YZn2Si2 (P-3m1)

This crystal was built from YAl2Si2 (P-3m1) by replacing Al by Zn.

How was it computed?
Structure relaxed by PBEsol in a DFT program. Relaxed separately: the machine-learned potential PET-OMat-S.

Computing times, on virtual CPUs of a shared Intel Xeon (Granite Rapids) server
Method | k-points | One run
PBEsol | 11×11×6 | 46 s on 1 CPU
PET-OMat-S | n/a | under 1 s on 1 CPU
One run is the wall time to compute the 5-atom cell from scratch, at fixed geometry with those k-points, plus any analysis of its bands, orbitals and charges, which differs between methods.

A machine-learned potential finds that this structure, once disturbed, distorts and gains at least 33 meV per atom. The density of states is a broadened average over interpolated bands, and can be 20% or more from the value at the Fermi level itself.

What does the calculation predict?
Property | PBEsol | PET-OMat-S
Formation energy (eV/atom) | −0.311 | −0.300
Volume per atom (Å³) | 18.82 | 19.53
Density of states at E_F (states/eV per atom) | 0.38 | n/a

It has no band gap in PBEsol, and the states at the Fermi level are mainly Si p and Y d.

What is known of its stability?
At 0 K, PET-OMat-S finds almost no stiffness against one strain.

Where are the atoms?
The crystal is trigonal (P-3m1). Its primitive cell in POSCAR format:
YZn2Si2
1.0
4.1002 0 0
-2.0501 3.5509 0
0 0 6.4623
Zn Si Y
2 2 1
Direct
0.6667 0.3333 0.342
0.3333 0.6667 0.658
0.6667 0.3333 0.738
0.3333 0.6667 0.262
0 0 0